Crystal record: MgHg2Se2Te (Imm2)

MgHg2Se2Te was derived from MgZn2Se2Te (Imm2; itself made from ZnSe by substitution) by replacing Zn by Hg.

Method
r2SCAN: meta-GGA DFT (our DFT code), gave the structure
HSE06: hybrid DFT (VASP), at the r2SCAN geometry

Computing times, on virtual CPUs of a shared AMD EPYC server
Method | k-points | One run
r2SCAN (our DFT code) | 6×6×6 | 73 s on 1 CPU
mBJ (VASP) | 6×6×6 | not given
HSE06 (VASP) | 3×3×3 | not given
r2SCAN0 (our DFT code) | 3×3×3 | 1.7 min on 1 CPU
One run is the wall time to compute the 6-atom cell from scratch, at fixed geometry with those k-points, plus any analysis of its bands, orbitals and charges, which differs between methods.

Spin-orbit coupling is left out of the properties listed below, though the crystal holds Hg and Te. For the thermal conductivity, force constants were fitted to randomly displaced supercells, with k-meshes of their own, for the phonons' Boltzmann equation with three-phonon, four-phonon and isotope scattering. The crystal is perfect, ordered and at its 0 K volume, and conduction and scattering by electrons are left out. With r2SCAN or PBEsol, half of about 90 measured crystals came within a fifth and nine in ten within a factor of 2, not counting the softest and most anharmonic, for which no value is given. Heat that tunnels between modes is added, by Wigner's formula. Where a gap was too narrow for Born charges, long-range dipole forces are left out, which in tests changed a value by up to about 10%. A random alloy can conduct several times less than an ordered one, and tens of times less if its masses differ widely. A learned potential lacks long-range dipole forces, and is typically 10 to 25% from DFT.

Structure
data_MgHg2Se2Te
_symmetry_space_group_name_H-M 'Imm2'
_symmetry_Int_Tables_number 44
_cell_length_a 4.446
_cell_length_b 13.226
_cell_length_c 6.234
_cell_angle_alpha 90
_cell_angle_beta 90
_cell_angle_gamma 90
loop_
_atom_site_label
_atom_site_fract_x
_atom_site_fract_y
_atom_site_fract_z
Mg1 0 0 0.9741
Hg1 0 0.3291 0.0111
Se1 0 0.1653 0.7565
Te1 0.5 0 0.2406

Properties
Property | Method and value
Band gap (eV) | r2SCAN gives 0.42, HSE06 gives 0.87
Formation energy (eV/atom) | r2SCAN gives −0.564
Volume per atom (Å³) | r2SCAN gives 30.55
Mean lattice thermal conductivity at 300 K (W/(m K)) | r2SCAN gives 0.72

In r2SCAN the valence edge is mainly Se p and Te p. With a new fit of force constants to other supercells, with denser k-meshes, and a denser mesh of phonons, r2SCAN gives a mean lattice thermal conductivity at 300 K of 0.82 W/(m K). r2SCAN0 typically makes a semiconductor's gap 0.7 eV too wide. The hybrid r2SCAN0 in our DFT code disagrees on the band gap, giving 1.70 eV. All-electron LDA (VWN) in the program FLEUR disagrees on the band gap, giving 0.00 eV.

Stability
At 0 K, r2SCAN finds no imaginary vibration at the zone centre.